ZrTi2Zn2Sn2 (Fmmm)

This crystal was derived from ZrTi2Cd2Sn2 (Fmmm; itself made from ScTi2Ga4 by substitution) by replacing Cd by Zn.

How was it computed?
Structure relaxed by PBE in the program VASP. Relaxed separately: the machine-learned potential PET-MAD-S 1.6.

Computing times, on virtual CPUs of a shared server
Method | k-points | One run
PBE (VASP) | 9×9×9 | 2.6 min on 6 CPUs
PET-MAD-S 1.6 | n/a | under 1 s on 1 CPU
One run is the wall time to compute the 7-atom cell from scratch, at fixed geometry with those k-points, plus any analysis of its bands, orbitals and charges, which differs between methods.

The density of states is a broadened average over interpolated bands, and can be 20% or more from the value at the Fermi level itself.

Where are the atoms?
The crystal is orthorhombic (Fmmm). Its primitive cell in JSON:
{"lattice_angstrom": [[0.0, 4.792, 4.8897], [2.7983, 0.0, 4.8897], [2.7983, 4.792, 0.0]], "species": ["Ti", "Ti", "Zr", "Zn", "Zn", "Sn", "Sn"], "fractional": [[0.25, 0.25, 0.25], [0.75, 0.75, 0.75], [0.0, 0.0, 0.0], [0.2827, 0.2827, 0.7173], [0.7173, 0.7173, 0.2827], [0.3203, 0.6797, 0.3203], [0.6797, 0.3203, 0.6797]]}

What is known of its stability?
At 0 K, PET-MAD-S 1.6 finds no imaginary vibration in a supercell of 56 atoms.

What does the calculation predict?
Property | Method and value
Formation energy (eV/atom) | PBE gives −0.301, PET-MAD-S 1.6 gives −0.366
Volume per atom (Å³) | PBE gives 18.73, PET-MAD-S 1.6 gives 18.37
Bulk modulus (GPa) | PET-MAD-S 1.6 gives 104
Density of states at E_F (states/eV per atom) | PBE gives 0.73

It has no band gap in PBE, and the states at the Fermi level are mainly Ti d.